Relaxed structures: YAl

In YAl, a fraction x of the Y atoms was replaced by Ni. Every composition used one cell of 8 atoms with 4 of these sites, and the atoms and the lattice relaxed.

YAl (Pm-3m), relaxed in BEEF-vdW (VASP):
{"group": "Pm-3m", "cell": {"a": 3.597}, "sites": [["Al", "1b", 0.5, 0.5, 0.5], ["Y", "1a", 0, 0, 0]]}

Y3NiAl4 (Im-3m), unstable to distortion according to a learned potential, relaxed in PBEsol (VASP):
{"group": "Im-3m", "cell": {"a": 6.9}, "sites": [["Al", "8c", 0.25, 0.25, 0.25], ["Ni", "2a", 0, 0, 0], ["Y", "6b", 0, 0, 0.5]]}

Y3NiAl4 (Im-3m), unstable to distortion according to a learned potential, relaxed in BEEF-vdW (VASP):
{"group": "Im-3m", "cell": {"a": 6.982}, "sites": [["Al", "8c", 0.25, 0.25, 0.25], ["Ni", "2a", 0, 0, 0], ["Y", "6b", 0, 0, 0.5]]}

Y3NiAl4 (Im-3m), unstable to distortion according to a learned potential, relaxed in LDA (Quantum ESPRESSO):
{"group": "Im-3m", "cell": {"a": 6.83}, "sites": [["Al", "8c", 0.25, 0.25, 0.25], ["Ni", "2a", 0, 0, 0], ["Y", "6b", 0, 0, 0.5]]}

YNiAl2 (P4/mmm), relaxed in r2SCAN (VASP):
{"group": "P4/mmm", "cell": {"a": 4.009, "c": 4.399}, "sites": [["Al", "2e", 0, 0.5, 0.5], ["Ni", "1a", 0, 0, 0], ["Y", "1c", 0.5, 0.5, 0]]}

YNiAl2 (P4/mmm), relaxed in PBEsol (VASP):
{"group": "P4/mmm", "cell": {"a": 3.986, "c": 4.363}, "sites": [["Al", "2e", 0, 0.5, 0.5], ["Ni", "1a", 0, 0, 0], ["Y", "1c", 0.5, 0.5, 0]]}

YNiAl2 (P4/mmm), relaxed in BEEF-vdW (VASP):
{"group": "P4/mmm", "cell": {"a": 4.039, "c": 4.42}, "sites": [["Al", "2e", 0, 0.5, 0.5], ["Ni", "1a", 0, 0, 0], ["Y", "1c", 0.5, 0.5, 0]]}

YNiAl2 (P4/mmm), relaxed in LDA (Quantum ESPRESSO):
{"group": "P4/mmm", "cell": {"a": 3.944, "c": 4.322}, "sites": [["Al", "2e", 0, 0.5, 0.5], ["Ni", "1a", 0, 0, 0], ["Y", "1c", 0.5, 0.5, 0]]}

YNi3Al4 (Im-3m), unstable to distortion according to a learned potential, relaxed in PBEsol (VASP):
{"group": "Im-3m", "cell": {"a": 6.177}, "sites": [["Al", "8c", 0.25, 0.25, 0.25], ["Ni", "6b", 0, 0, 0.5], ["Y", "2a", 0, 0, 0]]}

YNi3Al4 (Im-3m), unstable to distortion according to a learned potential, relaxed in BEEF-vdW (VASP):
{"group": "Im-3m", "cell": {"a": 6.271}, "sites": [["Al", "8c", 0.25, 0.25, 0.25], ["Ni", "6b", 0, 0, 0.5], ["Y", "2a", 0, 0, 0]]}

YNi3Al4 (Im-3m), unstable to distortion according to a learned potential, relaxed in LDA (Quantum ESPRESSO):
{"group": "Im-3m", "cell": {"a": 6.112}, "sites": [["Al", "8c", 0.25, 0.25, 0.25], ["Ni", "6b", 0, 0, 0.5], ["Y", "2a", 0, 0, 0]]}
